Relaxed structures: Ca2CoNi3P4

In Ca2CoNi3P4, every Co atom was replaced by Fe, Ir or Pt. Each began in the structure of Ca2CoNi3P4, and the atoms and the lattice relaxed within its symmetry.

Ca2CoNi3P4 (P-4m2), spin-polarized, relaxed in HSE06 (doubtful):
{"group": "P-4m2", "cell": {"a": 3.951, "c": 9.275}, "sites": [["Ca", "2g", 0, 0.5, 0.2538], ["Co", "1a", 0, 0, 0], ["Ni", "1b", 0.5, 0.5, 0], ["Ni", "2g", 0, 0.5, 0.6145], ["P", "1c", 0.5, 0.5, 0.5], ["P", "1d", 0, 0, 0.5], ["P", "2g", 0, 0.5, 0.8683]]}

Ca2IrNi3P4 (P-4m2), relaxed in HSE06:
{"group": "P-4m2", "cell": {"a": 3.947, "c": 9.367}, "sites": [["Ca", "2g", 0, 0.5, 0.2606], ["Ir", "1a", 0, 0, 0], ["Ni", "1b", 0.5, 0.5, 0], ["Ni", "2g", 0, 0.5, 0.6165], ["P", "1c", 0.5, 0.5, 0.5], ["P", "1d", 0, 0, 0.5], ["P", "2g", 0, 0.5, 0.861]]}

Ca2PtNi3P4 (P-4m2), relaxed in HSE06:
{"group": "P-4m2", "cell": {"a": 3.988, "c": 9.348}, "sites": [["Ca", "2g", 0, 0.5, 0.2588], ["Ni", "1b", 0.5, 0.5, 0], ["Ni", "2g", 0, 0.5, 0.614], ["P", "1c", 0.5, 0.5, 0.5], ["P", "1d", 0, 0, 0.5], ["P", "2g", 0, 0.5, 0.8576], ["Pt", "1a", 0, 0, 0]]}
